Relaxed structures: W2MoSi6

Biaxial strain was applied to W2MoSi6 in the (001) plane. Positive strain is tensile. Indices refer to the conventional cell of the ordered crystal (C222). On the hexagonal axes of the simpler crystal in which Mo and W aren't told apart, (001) is of the type {0001}. The atoms and the rest of the lattice relaxed, so that the only stress is the imposed one.

W2MoSi6 (C222), -0.75% biaxial strain in the (001) plane, relaxed in PBEsol (VASP):
{"group": "C222", "cell": {"a": 4.541, "b": 7.874, "c": 6.626}, "sites": [["Mo", "2c", 0, 0.5, 0.5], ["Si", "4h", 0, 0.1634, 0.5], ["Si", "8l", 0.2467, 0.0818, 0.1674], ["W", "4k", 0.25, 0.25, 0.8333]]}

W2MoSi6 (C222), +0.75% biaxial strain in the (001) plane, relaxed in PBEsol (VASP):
{"group": "C222", "cell": {"a": 4.61, "b": 7.993, "c": 6.562}, "sites": [["Mo", "2c", 0, 0.5, 0.5], ["Si", "4h", 0, 0.1632, 0.5], ["Si", "8l", 0.2466, 0.0817, 0.1674], ["W", "4k", 0.25, 0.25, 0.8333]]}

W2MoSi6 (C222), +1.5% biaxial strain in the (001) plane, relaxed in PBEsol (VASP):
{"group": "C222", "cell": {"a": 4.644, "b": 8.052, "c": 6.532}, "sites": [["Mo", "2c", 0, 0.5, 0.5], ["Si", "4h", 0, 0.1631, 0.5], ["Si", "8l", 0.2465, 0.0817, 0.1674], ["W", "4k", 0.25, 0.25, 0.8333]]}

W2MoSi6 (C222), +1.5% biaxial strain in the (001) plane, other dimensions held, relaxed in PBEsol (VASP):
{"group": "C222", "cell": {"a": 4.644, "b": 8.052, "c": 6.593}, "sites": [["Mo", "2c", 0, 0.5, 0.5], ["Si", "4h", 0, 0.1632, 0.5], ["Si", "8l", 0.2467, 0.0818, 0.1674], ["W", "4k", 0.25, 0.25, 0.8333]]}
